Computed properties of WTiS2Se2 (R3m)

This crystal was built from WSnS2Se2 (R3m; itself made from WS2 by substitution) by replacing Sn by Ti.

How was it computed?
r2SCAN+rVV10: meta-GGA DFT (our DFT code), gave the structure
rVV10: plane-wave DFT (our DFT code), relaxed for itself

Computing times, on virtual CPUs of a shared AMD EPYC server
Method | k-points | One run
r2SCAN+rVV10 (our DFT code) | 12×12×12 | 2.7 min on 1 CPU
rVV10 (our DFT code) | 12×12×12 | 1.9 min on 1 CPU
r2SCAN (our DFT code) | 12×12×12 | 2.1 min on 1 CPU
SCAN+rVV10 (VASP) | 12×12×12 | not given
HSE06 (our DFT code) | 11×11×11 | 58 s on 16 CPUs
PBEsol+DMFT (w2dynamics) | 12×12×12 | not given
One run is the wall time to compute the 6-atom cell from scratch, at fixed geometry with those k-points, plus any analysis of its bands, orbitals and charges, which differs between methods. DMFT's k-points and times are for primitive cells, which can have fewer atoms, and one run covers its bands and all the iterations of its loop.

The formation energy's elemental references include the S8 molecule.

What does the calculation predict?
Property | r2SCAN+rVV10 | rVV10
Formation energy (eV/atom) | −1.033 | −0.888
Volume per atom (Å³) | 19.95 | 20.49
Bulk modulus (GPa) | n/a | 49
Shear modulus (GPa) | n/a | 26
Highest TO phonon at Γ (cm⁻¹) | 407 | 382

It has no band gap in r2SCAN+rVV10. It has none in HSE06 either. Local-orbital LDA in the program SIESTA disagrees on the volume per atom, giving 18.48 Å³. Dynamical mean-field theory (PBEsol+DMFT in w2dynamics; U = 3.7 eV and J = 0.57 eV on Ti d; a static U of 3 eV on S p and 3 eV on Se p) describes the paramagnet at 600 K. Such results depend on U and J, and some true Mott insulators stay metals. The paramagnet is a Fermi liquid. It has a mass enhancement of 1.1 and no large unscreened d moment.

What is known of its stability?
At 0 K, r2SCAN+rVV10 finds no imaginary vibration at the zone centre.

Where are the atoms?
The crystal is trigonal, R3m (No. 160, hexagonal axes), with a = 3.315 Å, c = 37.724 Å. Its sites are S 3a (0, 0, 0.7094), 3a (0, 0, 0.1239); Se 3a (0, 0, 0.6263), 3a (0, 0, 0.2079); Ti 3a (0, 0, 0.0044); W 3a (0, 0, 0.4969). Ti has 3 S at 2.40 and 3 Se at 2.55 Å; W has 3 S at 2.43 and 3 Se at 2.54 Å.